Crystal record: PdPtGeSi (P21)

This crystal was derived from Pd2GeSi (Pmn21; itself made from NiGe by substitution) by making a 2 + 2 superlattice of Pd and Pt (100) planes (on the ordered crystal's own axes).

VASP relaxed the cell in PBE, with PBE PAW potentials (Si, Ge_d, Pd, Pt), a 500 eV cutoff, Gaussian smearing of 0.1 eV. A copy was also relaxed with the machine-learned potential MACE-MPA-0.

Computing times, on virtual CPUs of a shared server
Method | k-points | One run
PBE (VASP) | 5×5×5 | 3.4 min on 4 CPUs
MACE-MPA-0 | n/a | under 1 s on 1 CPU
One run is the wall time to compute the 16-atom cell from scratch, at fixed geometry with those k-points, plus any analysis of its bands, orbitals and charges, which differs between methods.

The density of states is a broadened average over interpolated bands, and can be 20% or more from the value at the Fermi level itself.

{"space_group": "P21 (No. 4)", "abc_angstrom": [5.779, 6.157, 7.19], "angles": [90, 90.09, 90], "sites": [["Si", "2a", 0.4355, 0.0828, 0.6273], ["Si", "2a", 0.4338, 0.0803, 0.1245], ["Ge", "2a", 0.9353, 0.4185, 0.1272], ["Ge", "2a", 0.0645, 0.9211, 0.3752], ["Pt", "2a", 0.2608, 0.3081, 0.8751], ["Pd", "2a", 0.2591, 0.3059, 0.3761], ["Pd", "2a", 0.7335, 0.1925, 0.3763], ["Pt", "2a", 0.2611, 0.6908, 0.1258]]}

Method | Formation energy (eV/atom) | Volume per atom (Å³) | Bulk modulus (GPa) | Density of states within 0.4 eV of E_F (states/eV per atom)
PBE | −0.527 | 15.99 | n/a | 0.29
MACE-MPA-0 | −0.543 | 15.77 | 144 | n/a

It has no band gap in PBE.

At 0 K, MACE-MPA-0 finds no imaginary vibration in a supercell of 64 atoms.